Relaxed structures: NaCrO2

In NaCrO2, every Na atom was replaced by Li or Ag. Each began in the structure of NaCrO2, and the atoms and the lattice relaxed within its symmetry.

LiCrO2 (R-3m), spin-polarized, not the ground state, relaxed in PBEsol (VASP):
{"group": "R-3m", "cell": {"a": 2.913, "c": 14.178}, "sites": [["Cr", "3a", 0, 0, 0], ["Li", "3b", 0, 0, 0.5], ["O", "6c", 0, 0, 0.2585]]}

AgCrO2 (R-3m), spin-polarized, unstable to distortion according to a learned potential, relaxed in PBEsol (VASP):
{"group": "R-3m", "cell": {"a": 2.846, "c": 20.874}, "sites": [["Ag", "3b", 0, 0, 0.5], ["Cr", "3a", 0, 0, 0], ["O", "6c", 0, 0, 0.2858]]}

AgCrO2 (R-3m), held on the lattice of NaCrO2, spin-polarized, relaxed in PBEsol (VASP):
{"group": "R-3m", "cell": {"a": 2.986, "c": 15.774}, "sites": [["Ag", "3b", 0, 0, 0.5], ["Cr", "3a", 0, 0, 0], ["O", "6c", 0, 0, 0.2734]]}

AgCrO2 (R-3m), held on the lattice of NaCrO2, spin-polarized, relaxed in r2SCAN (VASP):
{"group": "R-3m", "cell": {"a": 2.992, "c": 15.782}, "sites": [["Ag", "3b", 0, 0, 0.5], ["Cr", "3a", 0, 0, 0], ["O", "6c", 0, 0, 0.2726]]}
